Relaxed structures: Y2Cu3Zn4Al

One point defect at a time was put into Y2Cu3Zn4Al: Cu-on-Zn antisite (site 1 of 3); Al-on-Y antisite; Al interstitial. The perfect cell has 40 atoms. Its lattice was held, and the atoms relaxed.

Y2Cu3Zn4Al (P-4m2), relaxed in r2SCAN:
{"group": "P-4m2", "cell": {"a": 4.006, "c": 10.588}, "sites": [["Al", "1b", 0.5, 0.5, 0], ["Cu", "1a", 0, 0, 0], ["Cu", "2g", 0, 0.5, 0.634], ["Y", "2g", 0, 0.5, 0.2548], ["Zn", "1c", 0.5, 0.5, 0.5], ["Zn", "1d", 0, 0, 0.5], ["Zn", "2g", 0, 0.5, 0.8585]]}

Y2Cu3Zn4Al (P-4m2), relaxed in PBEsol (doubtful: it relaxed to a cell whose proportions differ from the given one's by over 8%):
{"group": "P-4m2", "cell": {"a": 3.865, "c": 11.108}, "sites": [["Al", "1b", 0.5, 0.5, 0], ["Cu", "1a", 0, 0, 0], ["Cu", "2g", 0, 0.5, 0.6397], ["Y", "2g", 0, 0.5, 0.2569], ["Zn", "1c", 0.5, 0.5, 0.5], ["Zn", "1d", 0, 0, 0.5], ["Zn", "2g", 0, 0.5, 0.8555]]}

A neutral Cu-on-Zn antisite (site 1 of 3) in Y2Cu3Zn4Al (P-4m2), 40-atom cell, relaxed in r2SCAN:
{"group": "I-4m2", "cell": {"a": 8.012, "c": 21.177}, "sites": [["Al", "2a", 0, 0, 0], ["Al", "2b", 0, 0, 0.5], ["Al", "4f", 0, 0.5, 0.5001], ["Cu", "2c", 0, 0.5, 0.25], ["Cu", "8g", 0.2498, 0.2498, 0.5], ["Cu", "8i", 0, 0.2499, 0.6835], ["Cu", "8i", 0, 0.2526, 0.183], ["Y", "8i", 0, 0.2497, 0.8723], ["Y", "8i", 0, 0.25, 0.3723], ["Zn", "2d", 0, 0.5, 0.75], ["Zn", "4e", 0, 0, 0.2496], ["Zn", "8h", 0.2476, 0.2524, 0.25], ["Zn", "8i", 0, 0.25, 0.571], ["Zn", "8i", 0, 0.2502, 0.0707]]}

A neutral Cu-on-Zn antisite (site 1 of 3) in Y2Cu3Zn4Al (P-4m2), 40-atom cell, relaxed in PBEsol (doubtful: it relaxed to a cell whose proportions differ from the given one's by over 8%):
{"group": "I-4m2", "cell": {"a": 7.73, "c": 22.215}, "sites": [["Al", "2a", 0, 0, 0], ["Al", "2b", 0, 0, 0.5], ["Al", "4f", 0, 0.5, 0.5002], ["Cu", "2c", 0, 0.5, 0.25], ["Cu", "8g", 0.2497, 0.2497, 0.5], ["Cu", "8i", 0, 0.2499, 0.6808], ["Cu", "8i", 0, 0.2527, 0.18], ["Y", "8i", 0, 0.2492, 0.8712], ["Y", "8i", 0, 0.25, 0.3712], ["Zn", "2d", 0, 0.5, 0.75], ["Zn", "4e", 0, 0, 0.2495], ["Zn", "8h", 0.2463, 0.2537, 0.25], ["Zn", "8i", 0, 0.2501, 0.5726], ["Zn", "8i", 0, 0.2503, 0.0721]]}

A neutral Al-on-Y antisite in Y2Cu3Zn4Al (P-4m2), 40-atom cell, relaxed in r2SCAN:
40
Lattice="0 8.0124 0 -8.0124 0 0 4.0062 4.0062 10.5885" pbc="T T T"
Al -6.171 6.009 0.037
Al -1.841 6.009 0.037
Cu -4.006 0.121 0.058
Cu -4.006 3.886 0.058
Zn -6.1 3.94 1.493
Zn -1.912 3.94 1.493
Zn -6.1 8.078 1.493
Zn -1.912 8.078 1.493
Y -4.006 6.009 2.567
Y -4.006 2.003 2.706
Y 0 6.009 2.751
Al 0 2.003 3.264
Cu -6.1 3.911 3.858
Cu -1.912 3.911 3.858
Cu -6.1 8.107 3.858
Cu -1.912 8.107 3.858
Zn -4.006 4.045 5.196
Zn -5.972 6.009 5.206
Zn -2.04 6.009 5.206
Zn -4.006 7.974 5.196
Zn 0 3.936 5.387
Zn 0 8.083 5.387
Zn -1.923 10.016 5.389
Zn 1.923 10.016 5.389
Cu 0 6.009 6.601
Cu -4.006 10.016 6.585
Cu -4.006 6.009 6.666
Cu 0 10.016 6.923
Y -1.998 4.005 7.883
Y 1.998 4.005 7.883
Y -1.998 8.014 7.883
Y 1.998 8.014 7.883
Zn -4.006 10.016 8.945
Zn -4.006 6.009 9.03
Zn 0 6.009 8.975
Zn 0 10.016 9.328
Cu -4.006 3.98 10.471
Al -1.976 6.009 10.502
Al 1.976 6.009 10.502
Cu -4.006 8.038 10.471

A neutral Al-on-Y antisite in Y2Cu3Zn4Al (P-4m2), 40-atom cell, relaxed in PBEsol (doubtful: it relaxed to a cell whose proportions differ from the given one's by over 8%):
40
Lattice="0 7.7302 0 -7.7302 0 0 3.8651 3.8651 11.1077" pbc="T T T"
Cu -3.865 0.043 0.088
Cu -3.865 3.822 0.088
Al -5.858 5.798 0.072
Al -1.872 5.798 0.072
Zn -5.942 3.762 1.615
Zn -1.788 3.762 1.615
Zn -5.942 7.833 1.615
Zn -1.788 7.833 1.615
Y -3.865 1.933 2.81
Y -3.865 5.798 2.799
Y 0 5.798 2.881
Al 0 1.933 3.293
Cu -5.908 3.739 3.99
Cu -1.822 3.739 3.99
Cu -5.908 7.856 3.99
Cu -1.822 7.856 3.99
Zn -3.865 3.856 5.451
Zn -5.799 5.798 5.456
Zn -1.931 5.798 5.456
Zn -3.865 7.74 5.451
Zn 0 3.846 5.645
Zn 0 7.749 5.645
Zn -1.913 9.663 5.652
Zn 1.913 9.663 5.652
Cu -3.865 5.798 7.007
Cu 0 5.798 7.073
Cu -3.865 9.663 7.078
Cu 0 9.663 7.216
Y -1.929 3.863 8.236
Y 1.929 3.863 8.236
Y -1.929 7.732 8.236
Y 1.929 7.732 8.236
Zn -3.865 5.798 9.403
Zn 0 5.798 9.459
Zn -3.865 9.663 9.457
Zn 0 9.663 9.625
Cu -3.865 3.872 10.974
Al -1.93 5.798 11.008
Al 1.93 5.798 11.008
Cu -3.865 7.723 10.974

A neutral Al interstitial in Y2Cu3Zn4Al (P-4m2), 40-atom cell, relaxed in r2SCAN:
41
Lattice="0 8.0124 0 -8.0124 0 0 4.0062 4.0062 10.5885" pbc="T T T"
Al -6.075 1.981 0.01
Al -6.075 6.031 0.01
Cu -4.04 8.012 0.02
Cu -0.089 8.012 0.003
Al -2.088 1.756 0.084
Cu -7.766 4.006 0.132
Al -4.134 4.006 0.064
Al -2.088 6.256 0.084
Zn -6.054 8.012 1.526
Zn -6.002 4.006 1.637
Zn -1.966 4.006 1.624
Zn -2.037 8.012 1.696
Y -0.016 1.992 2.744
Y -0.016 6.021 2.744
Y -4.063 1.99 2.761
Y -4.063 6.022 2.761
Cu -6.053 4.006 3.932
Cu -2.05 4.006 3.941
Cu -6.062 8.012 3.913
Cu -2.079 8.012 3.97
Zn -0.11 8.012 5.245
Zn -2.077 2.015 5.328
Zn 1.952 2.05 5.256
Zn -4.047 4.006 5.326
Zn -0.052 4.006 5.303
Zn -2.077 5.997 5.328
Zn 1.952 5.963 5.256
Zn -4.035 8.012 5.283
Cu -4.059 5.999 6.718
Cu -0.083 5.988 6.683
Cu -4.059 10.026 6.718
Cu -0.083 10.037 6.683
Y 1.887 8.012 7.362
Y 1.959 4.006 7.84
Y -2.069 8.012 7.882
Y -2.113 4.006 7.95
Zn -0.024 5.994 9.053
Zn -4.147 6.116 9.109
Zn -4.147 9.908 9.109
Zn -0.024 10.03 9.053
Cu 2.123 8.012 9.862

A neutral Al interstitial in Y2Cu3Zn4Al (P-4m2), 40-atom cell, relaxed in PBEsol (doubtful: it relaxed to a cell whose proportions differ from the given one's by over 8%):
41
Lattice="0 7.7302 0 -7.7302 0 0 3.8651 3.8651 11.1077" pbc="T T T"
Al -5.903 1.867 0.007
Al -5.903 5.863 0.007
Cu -3.934 7.73 0.023
Al -1.956 1.679 0.114
Cu -7.574 3.865 0.105
Al -1.956 6.051 0.114
Al -4.06 3.865 0.171
Zn -1.878 3.865 1.607
Zn -5.903 3.865 1.726
Zn -5.84 7.73 1.67
Zn -1.978 7.73 1.788
Y -3.914 1.943 2.893
Y -0.037 1.92 2.924
Y -3.914 5.787 2.893
Y -0.037 5.811 2.924
Cu -5.842 3.865 4.045
Cu -1.973 3.865 3.983
Cu -5.831 7.73 4.077
Cu -1.987 7.73 4.08
Zn 1.885 1.995 5.541
Zn 1.885 5.735 5.541
Zn -3.856 7.73 5.55
Zn -0.103 7.73 5.546
Zn -1.98 1.966 5.562
Zn -3.882 3.865 5.554
Zn -0.069 3.865 5.556
Zn -1.98 5.764 5.562
Cu -0.097 5.744 7.11
Cu -3.867 5.755 7.102
Cu -3.867 9.705 7.102
Cu -0.097 9.717 7.11
Y 1.876 7.73 7.693
Y 1.89 3.865 8.236
Y -1.97 7.73 8.253
Y -2.005 3.865 8.401
Zn 0.032 5.845 9.52
Zn -4.021 5.93 9.499
Zn -4.021 9.53 9.499
Zn 0.032 9.615 9.52
Cu 1.897 7.73 10.236
Cu 3.841 3.865 11.093
